Computed properties of MgCdSeS (I212121)

MgCdSeS was derived from MgCdTe2 (I-42d) by replacing Te by Se, then making a 1 + 1 superlattice of Se and S (110) planes.

Method
PBEsol: plane-wave DFT (VASP), gave the structure
HSE06@PBE: hybrid DFT (GPAW), at the PBEsol geometry
PET-OMAD-S: machine-learned potential, relaxed for itself

Computing times, on virtual CPUs of a shared server
Method | k-points | One run
PBEsol (VASP) | 4×4×4 | not given
GLLB-SC (GPAW) | 4×4×4 | 2.4 min on 2 CPUs
HSE06@PBE (GPAW) | 3×3×3 | 3.3 min on 2 CPUs
PET-OMAD-S | n/a | under 1 s on 1 CPU
One run is the wall time to compute the 8-atom cell from scratch, at fixed geometry with those k-points, plus any analysis of its bands, orbitals and charges, which differs between methods.

The formation energy's elemental references include the S8 molecule.

Structure
The crystal is orthorhombic (I212121). Its primitive cell in JSON:
{"lattice_angstrom": [[2.4053, 3.3761, 4.1453], [2.4072, 3.3788, -4.1486], [-2.3883, 6.7934, -0.0016]], "species": ["Mg", "Mg", "Cd", "Cd", "S", "S", "Se", "Se"], "fractional": [[0.2418, 0.7418, 0.5165], [0.0082, 0.0082, 0.9835], [0.7456, 0.2456, 0.5088], [0.5044, 0.5044, 0.9912], [0.885, 0.375, 0.75], [0.365, 0.875, 0.75], [0.625, 0.6388, 0.25], [0.125, 0.1112, 0.25]]}

Properties
Band gap (eV): PBEsol gives 1.71, HSE06@PBE gives 2.71
Formation energy (eV/atom): PBEsol gives −0.945, PET-OMAD-S gives −0.951
Volume per atom (Å³): PBEsol gives 25.31, PET-OMAD-S gives 25.28
Bulk modulus (GPa): PET-OMAD-S gives 53

In PBEsol the gap is direct; the valence edge is mainly Se p and S p; the conduction edge is mainly Cd s and S s. GLLB-SC in the program GPAW disagrees on the band gap, giving 3.51 eV. Local-orbital revPBE in the program SIESTA disagrees on the volume per atom, giving 27.14 Å³.

Stability
At 0 K, PET-OMAD-S finds no imaginary vibration in a supercell of 64 atoms.